Relaxed structures: HfO2

In HfO2, every Hf atom was replaced by Ti or Zr. Each began in the structure of HfO2, and the atoms and the lattice relaxed within its symmetry.

HfO2 (Pca21), relaxed in r2SCAN:
{"group": "Pca2_1", "cell": {"a": 5.247, "b": 5.03, "c": 5.059}, "sites": [["Hf", "4a", 0.0325, 0.233, 0.0003], ["O", "4a", 0.1329, 0.4299, 0.3607], ["O", "4a", 0.2322, 0.9611, 0.7502]]}

TiO2 (Pca21), held on the lattice of HfO2, relaxed in r2SCAN (doubtful: two programs disagree under PBEsol):
{"group": "Pca2_1", "cell": {"a": 5.247, "b": 5.031, "c": 5.06}, "sites": [["O", "4a", 0.1234, 0.0462, 0.7151], ["O", "4a", 0.128, 0.4634, 0.3789], ["Ti", "4a", 0.1019, 0.2546, 0.0173]]}
